Relaxed structures: Al3GaO6

In Al3GaO6, one Ga atom in 4 was replaced by Zn, Zr or Cd. All runs used one cell of 40 atoms, in which the atoms and the lattice relaxed.

Zr substituting for Ga in Al3GaO6 (R3), 1 in 4, spin-polarized, relaxed in PBEsol:
{"group": "R3", "cell": {"a": 9.772, "c": 13.171}, "sites": [["Al", "3a", 0, 0, 0.1491], ["Al", "3a", 0, 0, 0.6457], ["Al", "3a", 0, 0, 0.8505], ["Al", "9b", 0.0023, 0.5028, 0.8522], ["Al", "9b", 0.007, 0.5034, 0.6458], ["Al", "9b", 0.1685, 0.3378, 0.4857], ["Ga", "9b", 0.0008, 0.5013, 0.3608], ["O", "9b", 0.0114, 0.1746, 0.5772], ["O", "9b", 0.0139, 0.6763, 0.5814], ["O", "9b", 0.0201, 0.8442, 0.0835], ["O", "9b", 0.023, 0.3429, 0.0823], ["O", "9b", 0.1424, 0.6796, 0.0846], ["O", "9b", 0.1519, 0.1437, 0.7493], ["O", "9b", 0.1592, 0.0039, 0.2469], ["O", "9b", 0.166, 0.4886, 0.5793], ["Zr", "3a", 0, 0, 0.3677]]}
